Tetragonal Ti2CoPt2CuAl2 from first principles

The starting structure is a calculated one from the Open Quantum Materials Database.

Method
PBEsol: plane-wave DFT (GPAW), gave the structure
PET-OMat-S: machine-learned potential, relaxed for itself
r2SCAN: meta-GGA DFT (VASP), at the PBEsol geometry
TM: meta-GGA DFT (VASP), at the PBEsol geometry

Computing times, on virtual CPUs of a shared AMD EPYC server
Method | k-points | One run
PBEsol (GPAW) | 8×8×6 | 4.5 min on 8 CPUs
r2SCAN (VASP) | 8×8×6 | not given
TM (VASP) | 8×8×6 | not given
PET-OMat-S | n/a | under 1 s on 1 CPU
PBEsol+DMFT (w2dynamics) | 8×8×6 | not given
One run is the wall time to compute the 8-atom cell from scratch, at fixed geometry with those k-points, plus any analysis of its bands, orbitals and charges, which differs between methods. DMFT's k-points and times are for primitive cells, which can have fewer atoms, and one run covers its bands and all the iterations of its loop.

TM is Tao and Mo's meta-GGA, which comes from an expansion of the density matrix. The density of states is a broadened average over interpolated bands, and can be 20% or more from the value at the Fermi level itself. Bulk Ti2CoPt2CuAl2 was computed with parallel spins. At its relaxed geometry under PBEsol, one antiparallel start ends about 20 meV per magnetic atom lower, so the moment, gap and stability given are not the ground state's. The k-mesh alone can make changes of about 3% in the density of states, so its trend here is hardly resolved.

Structure
The crystal is tetragonal (P-4m2). Its primitive cell in extended XYZ format, in Å:
8
Lattice="0 4.2831 0 0 0 4.2831 6.0769 0 0" pbc="T T T"
Al 4.558 0 2.142
Al 1.519 2.142 0
Ti 1.499 0 2.142
Ti 4.578 2.142 0
Co 0 0 0
Cu 3.038 2.142 2.142
Pt 0 2.142 2.142
Pt 3.038 0 0

Properties
Property | Method and value
Formation energy (eV/atom) | PBEsol gives −0.725, PET-OMat-S gives −0.733
Spin moment per atom (μB) | PBEsol gives 0.24, r2SCAN gives 0.26, TM gives 0.25
Volume per atom (Å³) | PBEsol gives 13.93, PET-OMat-S gives 14.37
Bulk modulus (GPa) | PET-OMat-S gives 165
Density of states at E_F (states/eV per atom) | PBEsol gives 0.55, r2SCAN gives 0.27, TM gives 0.32

It has no band gap in PBEsol, and the states at the Fermi level are mainly Co d and Ti d. The force field EAM has no result, as it relaxes the parent to another structure. Dynamical mean-field theory (PBEsol+DMFT in w2dynamics; U = 7.3 eV and J = 0.88 eV on Co d; U = 3.7 eV and J = 0.57 eV on Ti d) describes the paramagnet at 600 K. Such results depend on U and J. The paramagnet is a bad metal, in which d electrons of Co scatter too strongly to form quasiparticles, so it has no mass enhancement. It has unscreened d moments of up to 1.3 μB.

Stability
At 0 K, PET-OMat-S finds no imaginary vibration in a supercell of 64 atoms.